PdAg3Sn4 (P2/m)

PdAg3Sn4 was built from PtCu3Sn4 (P2/m; itself made from SnCu by substitution) by replacing Cu by Ag, then replacing Pt by Pd.

We optimised the atoms and lattice with plane-wave PBEsol in GPAW, keeping the symmetry. For comparison we relaxed it with the machine-learned potential PET-OMAD-S.

Computing times, on virtual CPUs of a shared server
Method | k-points | One run
PBEsol (GPAW) | 7×9×5 | 2.2 min on 8 CPUs
r2SCAN+rVV10 (VASP) | 7×9×5 | not given
PET-OMAD-S | n/a | under 1 s on 1 CPU
One run is the wall time to compute the 8-atom cell from scratch, at fixed geometry with those k-points, plus any analysis of its bands, orbitals and charges, which differs between methods.

The density of states is a broadened average over interpolated bands, and can be 20% or more from the value at the Fermi level itself.

The crystal is monoclinic (P2/m). Its primitive cell in extended XYZ format, in Å:
8
Lattice="5.5447 0 -0.0034 0 4.2341 0 -0.0038 0 7.3709" pbc="T T T"
Ag 0 0 0
Ag 2.772 0 -0.002
Ag -0.002 2.117 3.685
Sn 4.099 2.117 6.075
Sn 1.442 2.117 1.293
Sn 4.054 0 2.511
Sn 1.487 0 4.856
Pd 2.77 2.117 3.684

At 0 K, PET-OMAD-S finds no imaginary vibration in a supercell of 32 atoms.

Method | Formation energy (eV/atom) | Volume per atom (Å³) | Bulk modulus (GPa) | Density of states at E_F (states/eV per atom)
PBEsol | −0.147 | 21.63 | n/a | 0.35
PET-OMAD-S | −0.126 | 21.72 | 75 | n/a

It has no band gap in PBEsol. Local-orbital vdW-DF2 in the program SIESTA disagrees on the volume per atom, giving 26.98 Å³.